Computed properties of HfWO5 (Pmc21)

HfWO5 was derived from TiWO5 (Pmc21; itself made from Ta2O5 by substitution) by replacing Ti by Hf.

How was it computed?
rev-vdW-DF2: plane-wave DFT (VASP), gave the structure
HSE03: hybrid DFT (VASP), at the rev-vdW-DF2 geometry
r2SCAN+rVV10: meta-GGA DFT (VASP), at the rev-vdW-DF2 geometry
LDA: plane-wave DFT (GPAW), at the rev-vdW-DF2 geometry

Computing times, on virtual CPUs of a shared server
Method | k-points | One run
rev-vdW-DF2 (VASP) | 7×2×4 | not given
LDA (GPAW) | 7×2×4 | 3.8 min on 4 CPUs
r2SCAN+rVV10 (VASP) | 7×2×4 | not given
HSE03 (VASP) | 4×1×3 | not given
One run is the wall time to compute the 14-atom cell from scratch, at fixed geometry with those k-points, plus any analysis of its bands, orbitals and charges, which differs between methods.

A machine-learned potential finds that this structure, once disturbed, distorts and gains at least 212 meV per atom. Spin-orbit coupling is left out of the properties listed below, though the crystal holds W.

Where are the atoms?
The crystal is orthorhombic (Pmc21). Its primitive cell in extended XYZ format, in Å:
14
Lattice="3.5283 0 0 0 11.6114 0 0 0 5.5396" pbc="T T T"
O 0 1.876 4.682
O 0 4.154 1.067
O 0 9.735 1.912
O 0 7.457 3.837
O 1.764 11.041 5.039
O 1.764 5.591 5.318
O 1.764 0.57 2.269
O 1.764 6.021 2.548
O 1.764 3.344 3.006
O 1.764 8.268 0.236
Hf 1.764 1.162 4.126
Hf 1.764 10.449 1.356
W 1.764 4.473 1.691
W 1.764 7.138 4.461

Hf has 5 O at 1.95 to 2.45 Å; W has 5 O at 1.73 to 2.22 Å.

What does the calculation predict?
Property | Method and value
Band gap (eV) | rev-vdW-DF2 gives 0.94, HSE03 gives 1.80, r2SCAN+rVV10 gives 1.21, LDA gives 0.93
Formation energy (eV/atom) | rev-vdW-DF2 gives −2.623
Volume per atom (Å³) | rev-vdW-DF2 gives 16.21
Harmonic-mean electron mass (m_e) | LDA gives 2.321

In rev-vdW-DF2 the valence edge is mainly O p; the conduction edge is mainly W d.